Crystal record: TaMo2N3 (P-31m)

The starting structure is that of MoN (P6_3/mmc), with 1/3 of the Mo replaced by Ta in one ordered arrangement.

How was it computed?
The geometry is from r2SCAN (our DFT code, 500 eV cutoff) under symmetry constraints. Single-point runs followed with the hybrid HSE06 (our DFT code).

Computing times, on virtual CPUs of a shared AMD EPYC server
Method | k-points | One run
r2SCAN (our DFT code) | 8×8×6 | 56 s on 1 CPU
r2SCAN (VASP) | 8×8×6 | not given
r2SCAN (our DFT code, second run) | 8×8×6 | 34 s on 1 CPU
HSE06 (our DFT code) | 8×8×6 | 92 s on 8 CPUs
HSEsol (our DFT code) | 8×8×6 | 84 s on 8 CPUs
One run is the wall time to compute the 12-atom cell from scratch, at fixed geometry with those k-points, plus any analysis of its bands, orbitals and charges, which differs between methods.

HSE06 tends to make a metal's bands too wide and its moments too large, so a GGA is often nearer to measurement. The density of states is a broadened average over interpolated bands, and can be 20% or more from the value at the Fermi level itself.

Where are the atoms?
The crystal is trigonal (P-31m). Its primitive cell in JSON:
{"lattice_angstrom": [[4.9774, 0.0, 0.0], [-2.4887, 4.3105, 0.0], [0.0, 0.0, 5.7269]], "species": ["N", "N", "N", "N", "N", "N", "Mo", "Mo", "Mo", "Mo", "Ta", "Ta"], "fractional": [[0.3386, 0.0, 0.25], [0.3386, 0.3386, 0.75], [0.6614, 0.6614, 0.25], [0.6614, 0.0, 0.75], [0.0, 0.3386, 0.25], [0.0, 0.6614, 0.75], [0.0, 0.0, 0.0], [0.0, 0.0, 0.5], [0.3333, 0.6667, 0.0], [0.6667, 0.3333, 0.0], [0.3333, 0.6667, 0.5], [0.6667, 0.3333, 0.5]]}

What does the calculation predict?
Method | Formation energy (eV/atom) | Volume per atom (Å³) | Density of states within 0.4 eV of E_F (states/eV per atom)
r2SCAN | −0.693 | 10.24 | 0.42
HSE06 | n/a | n/a | 0.36

It has no band gap in r2SCAN, and the states at the Fermi level are mainly Mo d and Ta d. It has none in HSE06 or HSEsol either.

What is known of its stability?
At 0 K, PBEsol in our DFT code finds no imaginary vibration at the zone centre, though the machine-learned potential PET-MAD-S 1.6 finds it unstable, with imaginary vibration in a supercell of 48 atoms (down to 198i cm⁻¹).